Relaxed structures from a DFT study of As on Hf's site in HfO2 (P42/nmc)

They can include metastable forms and reference structures, such as a clean host or a free molecule. Learned potentials proposed many of the starting structures, and made any amorphous part.

A periodic cell (AsHf19O40, net moment 1 μB), relaxed in DD-RSH-CAM:
60
Lattice="3.5764 7.1528 -5.2019 3.5764 7.1528 5.2019 7.1528 -3.5764 -5.2019" pbc="T T T"
O 9.868 2.774 -8.072
O 8.033 4.441 -7.544
Hf 6.285 4.459 -6.531
Hf 9.862 4.468 -6.455
O 9.809 2.623 -5.471
O 6.29 2.737 -5.471
O 6.264 6.22 -5.517
O 9.799 6.314 -5.462
O 13.384 9.849 -5.464
O 4.348 4.426 -4.961
O 7.959 0.891 -4.944
O 8.139 4.469 -4.944
O 11.717 8.014 -4.937
O 7.969 8.068 -4.88
Hf 8.066 -0.887 -3.919
Hf 4.482 2.665 -3.889
Hf 8.049 2.68 -3.903
Hf 4.474 6.199 -3.927
Hf 8.033 6.247 -3.919
Hf 11.567 6.256 -3.878
Hf 11.625 9.832 -3.903
Hf 8.047 9.892 -3.928
O 6.253 5.994 -2.97
O 6.269 10.097 -2.97
O 2.661 2.6 -2.926
O 9.839 2.591 -2.863
O 6.259 2.772 -2.863
O 9.805 9.741 -2.869
O 6.306 -1.019 -2.846
O 9.793 6.386 -2.846
O 4.511 0.894 -2.29
O 7.992 0.924 -2.335
O 4.414 4.431 -2.345
O 8.108 4.441 -2.336
O 4.642 8.048 -2.257
O 7.879 8.041 -2.253
O 11.643 8.076 -2.342
O 8.109 11.661 -2.345
Hf 6.261 4.493 -1.354
Hf 6.261 11.597 -1.354
Hf 2.685 0.892 -1.303
Hf 6.27 0.916 -1.275
Hf 9.829 4.444 -1.275
Hf 2.661 4.477 -1.329
As 6.261 8.045 -1.301
Hf 9.813 8.045 -1.253
O 6.256 6.422 -0.35
O 2.683 2.717 -0.315
O 6.292 2.665 -0.262
O 9.876 6.199 -0.26
O 6.266 9.668 -0.349
O 4.597 4.512 0.24
O 0.976 0.869 0.32
O 7.958 4.5 0.265
O 8.309 8.036 0.364
O 4.211 8.053 0.364
Hf 4.463 6.272 1.313
Hf 8.107 6.257 1.325
O 6.283 6.341 2.275
O 4.435 8.046 2.911

A periodic cell (AsHf19O40, charge -1), relaxed in DD-RSH-CAM:
60
Lattice="3.5764 7.1528 -5.2019 3.5764 7.1528 5.2019 7.1528 -3.5764 -5.2019" pbc="T T T"
O 9.875 2.756 -8.057
O 8.05 4.497 -7.549
Hf 6.286 4.469 -6.502
Hf 9.745 4.52 -6.496
O 6.358 2.698 -5.496
O 9.813 2.76 -5.485
O 9.907 6.273 -5.46
O 13.453 9.763 -5.484
O 6.149 6.234 -5.446
O 4.423 4.335 -4.981
O 7.981 7.992 -5.023
O 8.115 0.929 -4.906
O 8.061 4.543 -4.948
O 11.483 8.141 -4.887
Hf 4.456 6.12 -3.986
Hf 8.058 -0.877 -3.889
Hf 8.068 2.73 -3.918
Hf 11.572 6.365 -3.889
Hf 8.081 9.749 -3.941
Hf 11.66 9.881 -3.873
Hf 4.49 2.627 -3.827
Hf 8.005 6.312 -3.806
O 6.32 10.041 -2.972
O 6.216 -0.836 -2.884
O 2.639 2.632 -2.949
O 9.829 2.637 -2.893
O 6.272 2.701 -2.894
O 6.199 6.082 -2.898
O 9.836 6.096 -2.868
O 9.852 9.989 -2.9
O 8.241 8.051 -2.552
O 8.016 0.921 -2.321
O 4.475 0.986 -2.335
O 4.395 4.414 -2.337
O 8.043 4.42 -2.304
O 11.593 8.038 -2.332
O 8.118 11.763 -2.333
O 4.462 8.354 -2.17
Hf 6.218 4.497 -1.363
Hf 6.287 11.652 -1.444
Hf 2.685 0.85 -1.324
Hf 6.262 0.908 -1.302
Hf 9.845 4.46 -1.27
Hf 9.78 8.06 -1.285
Hf 2.65 4.475 -1.209
As 5.858 8.247 -1.058
O 5.975 9.905 -0.36
O 2.557 2.624 -0.333
O 6.155 2.729 -0.295
O 9.905 6.281 -0.296
O 6.235 5.987 -0.038
O 4.251 4.431 0.288
O 8.226 4.449 0.277
O 4.612 8.022 0.324
O 8.182 8.07 0.284
O 0.819 0.854 0.414
Hf 8.038 6.266 1.243
Hf 4.561 6.173 1.356
O 6.348 6.321 2.41
O 4.469 7.929 2.936

A periodic cell (AsHf19O40, charge -2, net moment 1 μB), relaxed in DD-RSH-CAM:
60
Lattice="3.5764 7.1528 -5.2019 3.5764 7.1528 5.2019 7.1528 -3.5764 -5.2019" pbc="T T T"
O 9.973 2.761 -8.012
O 8.164 4.577 -7.499
Hf 6.366 4.46 -6.529
Hf 9.843 4.537 -6.351
O 6.454 2.68 -5.622
O 9.539 2.719 -5.535
O 6.159 6.207 -5.441
O 9.732 6.392 -5.426
O 13.487 9.69 -5.442
O 4.469 4.273 -5.016
O 8.002 0.878 -4.897
O 8.033 4.581 -4.865
O 7.806 8.074 -4.95
O 11.412 8.166 -4.895
O 4.44 7.96 -4.716
Hf 4.502 6.051 -4.015
Hf 8.065 -0.912 -3.888
Hf 8.055 2.718 -3.928
Hf 11.495 6.359 -3.942
Hf 8.16 9.848 -3.94
Hf 4.376 2.573 -3.835
Hf 8.028 6.391 -3.843
Hf 11.781 9.845 -3.81
O 9.952 10.214 -3.051
O 6.214 2.678 -2.987
O 6.338 10.146 -3.048
O 6.242 -0.71 -2.879
O 9.842 2.602 -2.904
O 6.223 6.102 -2.872
O 9.825 6.06 -2.8
O 8.464 8.155 -2.613
O 4.353 4.359 -2.392
O 11.595 8.079 -2.363
O 8.042 0.992 -2.305
O 4.443 1.051 -2.288
O 8.159 11.76 -2.348
O 8.008 4.302 -2.237
O 4.49 8.478 -2.094
Hf 6.332 11.62 -1.483
Hf 6.275 0.955 -1.377
Hf 6.164 4.495 -1.387
Hf 2.676 0.864 -1.275
Hf 9.806 4.38 -1.268
Hf 2.629 4.503 -1.201
Hf 9.856 7.968 -1.196
As 6.061 8.269 -1.248
O 2.435 2.669 -0.387
O 5.996 2.739 -0.387
O 9.906 6.179 -0.253
O 5.988 9.866 -0.346
O 6.288 5.893 0.018
O 8.297 4.379 0.325
O 4.191 4.532 0.25
O 8.224 8.028 0.29
O 4.099 8.033 0.503
Hf 8.074 6.184 1.26
Hf 4.613 6.257 1.409
O 6.107 9.678 2.224
O 6.4 6.351 2.428
O 4.456 7.765 3.053

A periodic cell (AsHf19O40, charge -3), relaxed in DD-RSH-CAM:
60
Lattice="3.5764 7.1528 -5.2019 3.5764 7.1528 5.2019 7.1528 -3.5764 -5.2019" pbc="T T T"
O 9.743 2.143 -8.327
O 8.181 4.411 -7.551
Hf 6.334 4.532 -6.46
Hf 9.805 4.649 -6.382
O 6.527 2.697 -5.648
O 9.5 2.756 -5.631
O 13.679 9.806 -5.556
O 6.313 6.331 -5.416
O 9.765 6.473 -5.414
O 8.034 0.901 -4.957
O 7.968 8.193 -5.04
O 11.481 8.226 -5.039
O 4.782 4.367 -4.882
O 8.079 4.618 -4.906
O 4.653 8.062 -4.527
Hf 8.029 2.76 -3.984
Hf 11.549 6.489 -3.959
Hf 8.062 9.913 -3.954
Hf 8.1 -0.767 -3.869
Hf 4.49 6.15 -3.875
Hf 8.027 6.468 -3.926
Hf 11.585 9.919 -3.885
Hf 4.308 2.657 -3.84
O 6.204 2.533 -3.023
O 9.847 2.68 -3.014
O 9.815 10.183 -2.983
O 9.808 5.914 -2.946
O 6.341 5.984 -2.909
O 6.349 10.133 -2.939
O 6.293 -0.899 -2.843
O 2.509 2.561 -2.829
O 8.342 8.088 -2.607
O 8.043 0.973 -2.377
O 11.419 7.959 -2.405
O 4.424 0.945 -2.345
O 4.409 4.255 -2.287
O 8.103 11.822 -2.257
O 7.969 4.144 -2.223
O 4.213 7.122 -2.011
Hf 6.25 1.073 -1.4
Hf 9.77 4.41 -1.384
Hf 6.259 11.663 -1.388
Hf 2.575 4.559 -1.309
Hf 6.175 4.616 -1.338
As 5.392 8.383 -1.306
Hf 2.686 0.955 -1.238
Hf 9.753 8.027 -1.204
O 2.576 2.739 -0.293
O 6.159 2.82 -0.327
O 9.95 6.198 -0.313
O 6.236 10.129 -0.051
O 6.324 6.047 0.029
O 8.313 4.444 0.283
O 4.252 4.592 0.273
O 8.262 8.062 0.32
O 4.416 8.087 0.379
Hf 8.083 6.261 1.259
Hf 4.646 6.247 1.459
O 6.428 6.227 2.466
O 4.503 7.76 3.068

A periodic cell (AsHf19O40, charge -3), relaxed in HSE06:
60
Lattice="3.5764 7.1528 -5.2019 3.5764 7.1528 5.2019 7.1528 -3.5764 -5.2019" pbc="T T T"
O 9.817 2.428 -8.145
O 8.123 4.587 -7.509
Hf 9.867 4.508 -6.502
Hf 6.345 4.486 -6.399
O 9.438 2.712 -5.651
O 9.605 6.323 -5.568
O 6.387 2.622 -5.539
O 13.523 9.71 -5.515
O 6.304 6.356 -5.417
O 8.026 8.182 -5.046
O 8.068 0.819 -4.869
O 11.091 4.426 -4.872
O 4.705 4.456 -4.883
O 11.396 7.983 -4.9
O 7.908 4.531 -4.817
Hf 8.028 6.427 -3.953
Hf 8.101 -1.003 -3.918
Hf 8.078 2.676 -3.926
Hf 11.623 6.172 -3.856
Hf 4.489 6.294 -3.886
Hf 11.627 9.733 -3.917
Hf 8.077 9.906 -3.881
Hf 4.382 2.751 -3.805
O 9.939 2.669 -2.973
O 6.328 -0.656 -2.905
O 6.217 2.685 -2.925
O 6.281 6.049 -2.896
O 9.79 6.045 -2.905
O 6.265 10.043 -2.916
O 9.906 10.056 -2.904
O 2.615 2.751 -2.749
O 4.271 8.008 -2.558
O 8.253 8.113 -2.589
O 4.447 0.986 -2.393
O 8.067 1.111 -2.257
O 4.412 4.361 -2.299
O 11.511 7.967 -2.347
O 8.137 11.683 -2.309
O 8.063 4.215 -2.202
Hf 6.228 4.471 -1.437
Hf 6.313 11.613 -1.444
Hf 2.728 0.921 -1.311
Hf 6.255 0.968 -1.331
Hf 9.85 4.405 -1.305
Hf 9.777 8.015 -1.313
Hf 2.582 4.468 -1.248
O 6.244 2.789 -0.262
O 9.835 6.238 -0.315
As 6.321 8.034 -0.335
O 2.627 2.655 -0.235
O 6.271 10.041 -0.106
O 6.434 5.936 -0.048
O 0.891 0.86 0.163
O 8.141 8.064 0.22
O 4.263 4.588 0.279
O 8.414 4.371 0.405
Hf 8.119 6.14 1.367
Hf 4.676 6.326 1.369
O 6.368 6.235 2.497
O 4.532 8.016 2.84

A periodic cell (AsHf19O40, charge -2, net moment 1 μB), relaxed in HSE06:
60
Lattice="3.5764 7.1528 -5.2019 3.5764 7.1528 5.2019 7.1528 -3.5764 -5.2019" pbc="T T T"
O 9.719 2.305 -8.25
O 8.076 4.436 -7.574
Hf 6.317 4.44 -6.41
Hf 9.806 4.554 -6.399
O 9.642 2.686 -5.622
O 6.505 6.272 -5.584
O 13.673 9.78 -5.58
O 6.556 2.644 -5.534
O 9.763 6.343 -5.452
O 4.748 4.406 -4.96
O 8.062 0.784 -4.865
O 8.09 4.486 -4.895
O 11.383 8.138 -4.888
O 8.075 8.133 -4.714
Hf 8.044 2.647 -3.929
Hf 4.361 6.241 -3.937
Hf 8.027 6.278 -3.886
Hf 11.591 6.335 -3.942
Hf 8.072 -1.025 -3.841
Hf 4.329 2.682 -3.795
Hf 11.459 9.825 -3.81
O 9.882 2.689 -2.988
O 6.178 5.949 -3.038
O 6.256 2.76 -2.906
O 9.848 6.078 -2.872
O 6.298 9.981 -2.855
O 6.272 -0.693 -2.795
O 2.539 2.589 -2.776
O 9.689 9.751 -2.801
O 4.067 7.938 -2.604
O 4.357 4.332 -2.353
O 8.166 11.732 -2.397
O 8.049 4.372 -2.307
O 11.509 7.942 -2.305
O 8.086 1.061 -2.242
O 4.486 1.176 -2.154
O 8.031 7.621 -2.103
Hf 6.179 4.472 -1.472
Hf 9.82 4.408 -1.377
Hf 6.355 11.605 -1.384
Hf 2.694 0.925 -1.272
Hf 6.283 0.991 -1.266
Hf 2.573 4.478 -1.324
As 6.438 7.843 -1.248
Hf 9.83 7.975 -1.157
O 6.522 6.223 -0.335
O 2.78 2.733 -0.231
O 6.187 2.825 -0.234
O 9.94 6.122 -0.218
O 6.232 10.187 0.013
O 4.47 4.671 0.181
O 1.137 0.863 0.252
O 8.253 4.352 0.298
O 4.298 8.071 0.275
O 8.418 8.064 0.495
Hf 4.439 2.89 1.185
Hf 8.172 6.159 1.261
Hf 4.567 6.371 1.357
O 6.408 6.413 2.232
O 4.502 7.893 2.909

A periodic cell (AsHf19O40, charge -3), relaxed in DD-RSH-CAM:
60
Lattice="3.5764 7.1528 -5.2019 3.5764 7.1528 5.2019 7.1528 -3.5764 -5.2019" pbc="T T T"
O 9.818 2.423 -8.153
O 8.122 4.597 -7.504
Hf 9.857 4.505 -6.486
Hf 6.34 4.486 -6.401
O 9.43 2.703 -5.659
O 9.597 6.327 -5.575
O 6.384 2.625 -5.542
O 13.525 9.708 -5.521
O 6.305 6.356 -5.423
O 8.024 8.182 -5.042
O 8.069 0.821 -4.87
O 11.066 4.429 -4.852
O 4.71 4.459 -4.877
O 11.397 7.978 -4.898
O 7.905 4.526 -4.818
Hf 8.029 6.421 -3.958
Hf 8.099 -0.996 -3.919
Hf 8.08 2.676 -3.927
Hf 11.623 6.166 -3.853
Hf 4.487 6.296 -3.889
Hf 11.629 9.727 -3.919
Hf 8.079 9.906 -3.883
Hf 4.393 2.759 -3.799
O 9.934 2.669 -2.968
O 6.325 -0.654 -2.91
O 6.223 2.685 -2.922
O 6.279 6.04 -2.907
O 9.791 6.049 -2.905
O 6.265 10.053 -2.927
O 9.909 10.058 -2.913
O 2.619 2.749 -2.755
O 4.244 8.011 -2.562
O 8.275 8.109 -2.598
O 4.448 0.987 -2.389
O 8.067 1.112 -2.254
O 4.417 4.356 -2.294
O 11.512 7.971 -2.344
O 8.135 11.677 -2.304
O 8.065 4.215 -2.196
Hf 6.234 4.474 -1.434
Hf 6.311 11.609 -1.442
Hf 2.73 0.922 -1.308
Hf 6.256 0.963 -1.333
Hf 9.848 4.408 -1.302
Hf 2.584 4.468 -1.252
Hf 9.781 8.017 -1.309
As 6.345 8.035 -0.354
O 6.245 2.787 -0.268
O 9.83 6.238 -0.316
O 2.628 2.658 -0.241
O 6.284 10.032 -0.101
O 6.439 5.943 -0.046
O 0.893 0.864 0.17
O 8.129 8.066 0.225
O 4.266 4.591 0.282
O 8.42 4.367 0.413
Hf 8.118 6.132 1.37
Hf 4.666 6.331 1.372
O 6.362 6.238 2.49
O 4.531 8.018 2.849

A periodic cell (AsHf19O40, charge -2, net moment 1 μB), relaxed in DD-RSH-CAM:
60
Lattice="3.5764 7.1528 -5.2019 3.5764 7.1528 5.2019 7.1528 -3.5764 -5.2019" pbc="T T T"
O 9.744 2.43 -8.125
O 8.099 4.731 -7.424
Hf 6.319 4.454 -6.428
Hf 9.853 4.566 -6.419
O 9.669 2.719 -5.565
O 6.358 2.687 -5.496
O 6.417 6.287 -5.517
O 13.519 9.721 -5.504
O 9.723 6.376 -5.412
O 11.701 7.907 -4.993
O 7.968 0.889 -4.897
O 4.653 4.487 -4.926
O 8.04 4.511 -4.818
O 7.893 8.195 -4.819
Hf 8.044 -1.034 -4.006
Hf 7.935 6.345 -3.966
Hf 11.633 9.677 -3.991
Hf 4.454 2.664 -3.917
Hf 8.083 2.673 -3.874
Hf 4.394 6.229 -3.86
Hf 8.142 9.962 -3.861
Hf 11.414 6.229 -3.788
O 6.24 10.21 -3.1
O 6.245 2.725 -2.908
O 9.945 2.692 -2.939
O 6.236 6.074 -2.889
O 9.952 10.037 -2.905
O 6.318 -0.617 -2.848
O 9.633 6.269 -2.787
O 4.106 8.017 -2.619
O 11.483 7.97 -2.359
O 8.185 11.729 -2.381
O 8.083 1.188 -2.268
O 4.389 4.395 -2.348
O 4.457 1.146 -2.21
O 8.048 4.277 -2.185
O 8.082 8.325 -2.246
Hf 6.33 11.622 -1.453
Hf 6.289 0.947 -1.395
Hf 6.181 4.442 -1.406
Hf 2.649 0.902 -1.329
Hf 9.827 4.363 -1.272
Hf 2.59 4.497 -1.333
As 6.48 8.247 -1.349
Hf 9.836 7.974 -1.122
O 6.693 9.827 -0.504
O 2.405 2.696 -0.448
O 9.975 6.146 -0.251
O 6.292 2.709 -0.237
O 6.367 5.843 0.006
O 0.99 0.754 0.176
O 4.271 4.481 0.197
O 4.304 8.084 0.269
O 8.428 4.354 0.448
O 8.362 7.968 0.446
Hf 4.601 6.279 1.236
Hf 8.06 6.149 1.336
O 6.172 9.86 2.11
O 6.287 6.509 2.345
O 4.416 8.15 2.839
